MgZn3Hg2TeSSe4 (Cm)

MgZn3Hg2TeSSe4 was derived from MgZn5S2Se4 (Cm; itself made from ZnSe by substitution) by replacing 40% of the Zn by Cd in an ordered pattern, then replacing Cd by Hg, then making a 1 + 1 superlattice of S and Te (001) planes (on the ordered crystal's own axes).

Method
Structure relaxed by HSE06 in the program VASP. Relaxed separately: r2SCAN (VASP).

Computing times, on virtual CPUs of a shared Intel Xeon server
Method | k-points | One run
HSE06 (VASP) | 3×2×3 | 5.8 min on 12 CPUs
r2SCAN (VASP) | 6×4×6 | 3.4 min on 16 CPUs
revTPSS (VASP) | 6×4×6 | 7.1 min on 8 CPUs
TASK (VASP) | 6×4×6 | 10 min on 6 CPUs
One run is the wall time to compute the 12-atom cell from scratch, at fixed geometry with those k-points, plus any analysis of its bands, orbitals and charges, which differs between methods. Semilocal runs correct the energies, forces and stresses of HSE06 (VASP) for a coarse k-mesh, and a single run's time leaves them out.

Spin-orbit coupling is left out of the properties listed below, though the crystal holds Hg and Te. The formation energy's elemental references include the S8 molecule. The HSE06 k-mesh is coarse, which can put its gap about 0.1 eV off.

Structure
data_MgZn3Hg2TeSSe4
_symmetry_space_group_name_H-M 'Cm'
_symmetry_Int_Tables_number 8
_cell_length_a 21.739
_cell_length_b 4.168
_cell_length_c 6.894
_cell_angle_alpha 90
_cell_angle_beta 90.16
_cell_angle_gamma 90
loop_
_atom_site_label
_atom_site_fract_x
_atom_site_fract_y
_atom_site_fract_z
Mg1 0.2155 0 0.5312
Te1 0.774 0 0.3591
S1 0.2279 0 0.8816
Hg1 0.1138 0 0.0053
Zn1 0.5546 0 0.4987
Zn2 0.7775 0 0.9764
Zn3 0.4445 0 0.9966
Hg2 0.8929 0 0.5033
Se1 0.1068 0 0.3923
Se2 0.5509 0 0.86
Se3 0.4523 0 0.3555
Se4 0.8894 0 0.8899

Properties
Method | Band gap (eV) | Formation energy (eV/atom) | Volume per atom (Å³)
HSE06 | 1.20 | −0.699 | 26.02
r2SCAN | 0.66 | −0.675 | 25.82

In HSE06 the gap is direct; the valence edge is mainly Te p and Se p; the conduction edge is mainly Zn s, Hg s and Se s. PBEsol in the program VASP disagrees on the band gap, giving 0.17 eV. Local-orbital optB88-vdW in the program SIESTA disagrees on the band gap, giving 0.35 eV.

Stability
At 0 K, the machine-learned potential PET-OMAD-S finds no imaginary vibration in a supercell of 48 atoms.